CrMnPGe (Cm)

This crystal was modelled from CrFePAs (P3m1; itself made from CrAs by substitution) by replacing Fe by Mn, then replacing As by Ge.

The geometry is from PBEsol (VASP, 500 eV cutoff) under symmetry constraints. Values from the machine-learned potential MACE-MPA-0 follow a separate relaxation.

Computing times, on virtual CPUs of a shared server
Method | k-points | One run
PBEsol (VASP) | 13×7×6 | 3.1 min on 12 CPUs
LAK (VASP) | 13×7×6 | 28 min on 8 CPUs
MACE-MPA-0 | n/a | under 1 s on 1 CPU
One run is the wall time to compute the 8-atom cell from scratch, at fixed geometry with those k-points, plus any analysis of its bands, orbitals and charges, which differs between methods.

The relaxed crystal lies within 0.1 Å of the higher symmetry P3m1. In a test of crystals so near a higher symmetry, about one in twenty had stopped over 1 meV per atom short of its minimum. The formation energy's elemental references include antiferromagnetic fcc Mn and orthorhombic P. Bulk CrMnPGe was computed with one antiparallel order, which can lower its symmetry. At its relaxed geometry under PBEsol, the parallel order ends about 25 meV per magnetic atom higher, and no other order was tried.

{"space_group": "Cm (No. 8)", "abc_angstrom": [5.064, 2.923, 6.72], "angles": [90, 90.21, 90], "sites": [["P", "2a", 0.6656, 0, 0.2476], ["Cr", "2a", 0, 0, 0.4762], ["Mn", "2a", 0.0005, 0, 0.0237], ["Ge", "2a", 0.334, 0, 0.7525]]}

At 0 K, MACE-MPA-0 finds no imaginary vibration in a supercell of 32 atoms.

Property | Method and value
Formation energy (eV/atom) | MACE-MPA-0 gives −0.263
Volume per atom (Å³) | MACE-MPA-0 gives 12.97
Bulk modulus (GPa) | MACE-MPA-0 gives 73